Relaxed structures: TiNbV

Films of TiNbV with (110) faces were cut to different thicknesses. Each has the bulk's composition, and bare surfaces. Indices refer to the conventional cell of the ordered crystal (P4/nmm). The in-plane lattice was held at the bulk's, and all atoms relaxed.

TiNbV (P4/nmm), relaxed in PBEsol:
{"group": "P4/nmm", "origin": 2, "cell": {"a": 3.16, "c": 9.416}, "sites": [["Nb", "2c", 0.25, 0.25, 0.4134], ["Ti", "2c", 0.25, 0.25, 0.7649], ["V", "2c", 0.25, 0.25, 0.0607]]}

TiNbV (P4/nmm), relaxed in r2SCAN+rVV10:
{"group": "P4/nmm", "origin": 2, "cell": {"a": 3.192, "c": 9.45}, "sites": [["Nb", "2c", 0.25, 0.25, 0.4139], ["Ti", "2c", 0.25, 0.25, 0.7653], ["V", "2c", 0.25, 0.25, 0.0586]]}

The (110) surface of TiNbV (P4/nmm), 4.5 Å film, relaxed in r2SCAN:
12
Lattice="9.4826 0 0 0 4.526 0 0 0 15.2337" pbc="T T F"
Nb 5.486 1.131 6.51
Nb 3.996 3.394 6.51
Ti 2.305 1.131 6.606
Ti 7.177 3.394 6.606
V 8.801 1.131 6.746
V 0.682 3.394 6.746
V 0.682 1.131 8.488
V 8.801 3.394 8.488
Ti 7.177 1.131 8.628
Ti 2.305 3.394 8.628
Nb 3.996 1.131 8.723
Nb 5.486 3.394 8.723

The (110) surface of TiNbV (P4/nmm), 4.5 Å film, relaxed in PBEsol:
12
Lattice="9.4164 0 0 0 4.4693 0 0 0 15.2337" pbc="T T F"
Nb 5.46 1.117 6.527
Nb 3.957 3.352 6.527
Ti 2.277 1.117 6.599
Ti 7.139 3.352 6.599
V 8.741 1.117 6.739
V 0.675 3.352 6.739
V 0.675 1.117 8.495
V 8.741 3.352 8.495
Ti 7.139 1.117 8.635
Ti 2.277 3.352 8.635
Nb 3.957 1.117 8.707
Nb 5.46 3.352 8.707

The (110) surface of TiNbV (P4/nmm), 4.5 Å film, relaxed in r2SCAN+rVV10:
12
Lattice="9.4502 0 0 0 4.5138 0 0 0 15.2337" pbc="T T F"
Nb 5.47 1.128 6.51
Nb 3.98 3.385 6.51
Ti 2.293 1.128 6.602
Ti 7.157 3.385 6.602
V 8.774 1.128 6.735
V 0.677 3.385 6.735
V 0.677 1.128 8.499
V 8.774 3.385 8.499
Ti 7.157 1.128 8.632
Ti 2.293 3.385 8.632
Nb 3.98 1.128 8.724
Nb 5.47 3.385 8.724

The (110) surface of TiNbV (P4/nmm), 6.7 Å film, relaxed in r2SCAN:
18
Lattice="9.4826 0 0 0 4.526 0 0 0 17.4674" pbc="T T F"
Nb 5.457 1.131 6.444
Nb 4.026 3.394 6.444
Ti 2.258 1.131 6.624
Ti 7.225 3.394 6.624
V 8.951 1.131 6.699
V 0.532 3.394 6.699
V 0.722 1.131 8.734
Nb 3.932 1.131 8.734
Ti 7.173 1.131 8.734
Ti 2.31 3.394 8.734
Nb 5.551 3.394 8.734
V 8.761 3.394 8.734
Ti 2.258 1.131 10.844
V 8.951 1.131 10.768
V 0.532 3.394 10.768
Ti 7.225 3.394 10.844
Nb 5.457 1.131 11.023
Nb 4.026 3.394 11.023

The (110) surface of TiNbV (P4/nmm), 6.7 Å film, relaxed in PBEsol:
18
Lattice="9.4164 0 0 0 4.4693 0 0 0 17.4674" pbc="T T F"
Nb 5.441 1.117 6.456
Nb 3.975 3.352 6.456
Ti 2.252 1.117 6.636
Ti 7.164 3.352 6.636
V 8.806 1.117 6.732
V 0.61 3.352 6.732
V 0.696 1.117 8.734
Nb 3.921 1.117 8.734
Ti 7.123 1.117 8.734
Ti 2.293 3.352 8.734
Nb 5.495 3.352 8.734
V 8.721 3.352 8.734
V 8.806 1.117 10.736
V 0.61 3.352 10.736
Ti 2.252 1.117 10.832
Ti 7.164 3.352 10.832
Nb 5.441 1.117 11.012
Nb 3.975 3.352 11.012

The (110) surface of TiNbV (P4/nmm), 6.7 Å film, relaxed in r2SCAN+rVV10:
18
Lattice="9.4502 0 0 0 4.5138 0 0 0 17.4674" pbc="T T F"
Nb 5.444 1.128 6.443
Nb 4.006 3.385 6.443
Ti 2.251 1.128 6.622
Ti 7.199 3.385 6.622
V 8.908 1.128 6.7
V 0.542 3.385 6.7
V 0.715 1.128 8.734
Nb 3.922 1.128 8.734
Ti 7.149 1.128 8.734
Ti 2.301 3.385 8.734
Nb 5.528 3.385 8.734
V 8.736 3.385 8.734
Ti 2.251 1.128 10.845
V 8.908 1.128 10.767
V 0.542 3.385 10.767
Ti 7.199 3.385 10.845
Nb 5.444 1.128 11.025
Nb 4.006 3.385 11.025

The (110) surface of TiNbV (P4/nmm), 8.9 Å film, relaxed in r2SCAN:
24
Lattice="9.4826 0 0 0 4.526 0 0 0 19.7011" pbc="T T F"
Nb 5.445 1.131 6.449
Nb 4.037 3.394 6.449
Ti 2.258 1.131 6.571
Ti 7.225 3.394 6.571
V 8.901 1.131 6.736
V 0.581 3.394 6.736
V 0.649 1.131 8.715
Nb 3.942 1.131 8.701
Ti 7.209 1.131 8.704
Ti 2.273 3.394 8.704
Nb 5.541 3.394 8.701
V 8.834 3.394 8.715
Ti 2.273 1.131 10.997
Nb 5.541 1.131 11
V 8.834 1.131 10.986
V 0.649 3.394 10.986
Nb 3.942 3.394 11
Ti 7.209 3.394 10.997
V 0.581 1.131 12.965
V 8.901 3.394 12.965
Ti 7.225 1.131 13.13
Ti 2.258 3.394 13.13
Nb 4.037 1.131 13.252
Nb 5.445 3.394 13.252

The (110) surface of TiNbV (P4/nmm), 8.9 Å film, relaxed in PBEsol:
24
Lattice="9.4164 0 0 0 4.4693 0 0 0 19.7011" pbc="T T F"
Nb 5.43 1.117 6.475
Nb 3.987 3.352 6.475
Ti 2.24 1.117 6.596
Ti 7.176 3.352 6.596
V 8.819 1.117 6.773
V 0.597 3.352 6.773
V 0.656 1.117 8.727
Nb 3.916 1.117 8.704
Ti 7.152 1.117 8.721
Ti 2.265 3.352 8.721
Nb 5.501 3.352 8.704
V 8.76 3.352 8.727
Ti 2.265 1.117 10.98
Nb 5.501 1.117 10.997
V 8.76 1.117 10.974
V 0.656 3.352 10.974
Nb 3.916 3.352 10.997
Ti 7.152 3.352 10.98
V 0.597 1.117 12.928
V 8.819 3.352 12.928
Ti 7.176 1.117 13.105
Ti 2.24 3.352 13.105
Nb 3.987 1.117 13.226
Nb 5.43 3.352 13.226

The (110) surface of TiNbV (P4/nmm), 8.9 Å film, relaxed in r2SCAN+rVV10:
24
Lattice="9.4502 0 0 0 4.5138 0 0 0 19.7011" pbc="T T F"
Nb 5.432 1.128 6.452
Nb 4.019 3.385 6.452
Ti 2.248 1.128 6.572
Ti 7.202 3.385 6.572
V 8.87 1.128 6.735
V 0.58 3.385 6.735
V 0.647 1.128 8.722
Nb 3.927 1.128 8.703
Ti 7.185 1.128 8.708
Ti 2.265 3.385 8.708
Nb 5.523 3.385 8.703
V 8.803 3.385 8.722
Ti 2.265 1.128 10.993
Nb 5.523 1.128 10.998
V 8.803 1.128 10.979
V 0.647 3.385 10.979
Nb 3.927 3.385 10.998
Ti 7.185 3.385 10.993
V 0.58 1.128 12.966
V 8.87 3.385 12.966
Ti 7.202 1.128 13.129
Ti 2.248 3.385 13.129
Nb 4.019 1.128 13.249
Nb 5.432 3.385 13.249
